Relaxed structures: Ni3In

Films of Ni3In with (0001) faces were cut to different thicknesses. Each has the bulk's composition, and bare surfaces. The in-plane lattice was held at the bulk's, and all atoms relaxed.

The (0001) surface of Ni3In (P63/mmc), 4.2 Å film, spin-polarized, relaxed in r2SCAN:
8
Lattice="5.2877 0 0 -2.6439 4.5793 0 0 0 15.0823" pbc="T T F"
In 0 3.053 6.141
Ni 1.357 0.784 6.64
Ni 3.93 0.784 6.64
Ni 2.644 3.012 6.64
Ni 0 1.567 8.443
Ni -1.286 3.796 8.443
Ni 1.286 3.796 8.443
In 2.644 1.526 8.942

The (0001) surface of Ni3In (P63/mmc), 4.2 Å film, spin-polarized, relaxed in PBEsol:
8
Lattice="5.2661 0 0 -2.633 4.5605 0 0 0 15.0823" pbc="T T F"
In 0 3.04 6.155
Ni 1.351 0.78 6.639
Ni 3.915 0.78 6.639
Ni 2.633 3 6.639
Ni 0 1.56 8.443
Ni -1.282 3.78 8.443
Ni 1.282 3.78 8.443
In 2.633 1.52 8.928

The (0001) surface of Ni3In (P63/mmc), 6.2 Å film, spin-polarized, relaxed in r2SCAN:
12
Lattice="5.2877 0 0 -2.6439 4.5793 0 0 0 17.1646" pbc="T T F"
In 0 3.053 6.277
Ni 1.248 0.72 6.575
Ni 4.04 0.72 6.575
Ni 2.644 3.139 6.575
Ni 0 1.452 8.582
In 2.644 1.526 8.582
Ni -1.386 3.853 8.582
Ni 1.386 3.853 8.582
Ni 1.248 0.72 10.59
Ni 4.04 0.72 10.59
Ni 2.644 3.139 10.59
In 0 3.053 10.888

The (0001) surface of Ni3In (P63/mmc), 6.2 Å film, spin-polarized, relaxed in PBEsol:
12
Lattice="5.2661 0 0 -2.633 4.5605 0 0 0 17.1646" pbc="T T F"
In 0 3.04 6.307
Ni 1.249 0.721 6.578
Ni 4.017 0.721 6.578
Ni 2.633 3.118 6.578
Ni 0 1.466 8.582
In 2.633 1.52 8.582
Ni -1.364 3.828 8.582
Ni 1.364 3.828 8.582
Ni 1.249 0.721 10.586
Ni 4.017 0.721 10.586
Ni 2.633 3.118 10.586
In 0 3.04 10.857

The (0001) surface of Ni3In (P63/mmc), 8.3 Å film, spin-polarized, relaxed in r2SCAN:
16
Lattice="5.2877 0 0 -2.6439 4.5793 0 0 0 19.247" pbc="T T F"
In 0 3.053 6.28
Ni 1.269 0.733 6.569
Ni 4.019 0.733 6.569
Ni 2.644 3.114 6.569
Ni 0 1.429 8.559
In 2.644 1.526 8.635
Ni -1.407 3.865 8.559
Ni 1.407 3.865 8.559
In 0 3.053 10.612
Ni 1.237 0.714 10.688
Ni 4.05 0.714 10.688
Ni 2.644 3.151 10.688
Ni 0 1.465 12.678
Ni -1.375 3.847 12.678
Ni 1.375 3.847 12.678
In 2.644 1.526 12.966

The (0001) surface of Ni3In (P63/mmc), 8.3 Å film, spin-polarized, relaxed in PBEsol:
16
Lattice="5.2661 0 0 -2.633 4.5605 0 0 0 19.247" pbc="T T F"
In 0 3.04 6.299
Ni 1.273 0.735 6.572
Ni 3.993 0.735 6.572
Ni 2.633 3.09 6.572
Ni 0 1.43 8.557
In 2.633 1.52 8.642
Ni -1.394 3.845 8.557
Ni 1.394 3.845 8.557
In 0 3.04 10.605
Ni 1.239 0.715 10.69
Ni 4.027 0.715 10.69
Ni 2.633 3.13 10.69
Ni 0 1.47 12.675
Ni -1.36 3.825 12.675
Ni 1.36 3.825 12.675
In 2.633 1.52 12.948

The (0001) surface of Ni3In (P63/mmc), 10.4 Å film, spin-polarized, relaxed in r2SCAN:
20
Lattice="5.2877 0 0 -2.6439 4.5793 0 0 0 21.3293" pbc="T T F"
In 0 3.053 6.263
Ni 1.27 0.733 6.562
Ni 4.018 0.733 6.562
Ni 2.644 3.113 6.562
Ni 0 1.448 8.544
Ni -1.389 3.855 8.544
Ni 1.389 3.855 8.544
In 2.644 1.526 8.632
Ni 1.221 0.705 10.665
Ni 4.067 0.705 10.665
In 0 3.053 10.665
Ni 2.644 3.17 10.665
In 2.644 1.526 12.697
Ni 0 1.448 12.785
Ni -1.389 3.855 12.785
Ni 1.389 3.855 12.785
Ni 1.27 0.733 14.768
Ni 4.018 0.733 14.768
Ni 2.644 3.113 14.768
In 0 3.053 15.066

The (0001) surface of Ni3In (P63/mmc), 10.4 Å film, spin-polarized, relaxed in PBEsol:
20
Lattice="5.2661 0 0 -2.633 4.5605 0 0 0 21.3293" pbc="T T F"
In 0 3.04 6.301
Ni 1.27 0.733 6.578
Ni 3.996 0.733 6.578
Ni 2.633 3.094 6.578
Ni 0 1.448 8.56
In 2.633 1.52 8.64
Ni -1.379 3.837 8.56
Ni 1.379 3.837 8.56
Ni 1.214 0.701 10.665
Ni 4.052 0.701 10.665
In 0 3.04 10.665
Ni 2.633 3.159 10.665
In 2.633 1.52 12.689
Ni 0 1.448 12.769
Ni -1.379 3.837 12.769
Ni 1.379 3.837 12.769
Ni 1.27 0.733 14.751
Ni 3.996 0.733 14.751
Ni 2.633 3.094 14.751
In 0 3.04 15.028
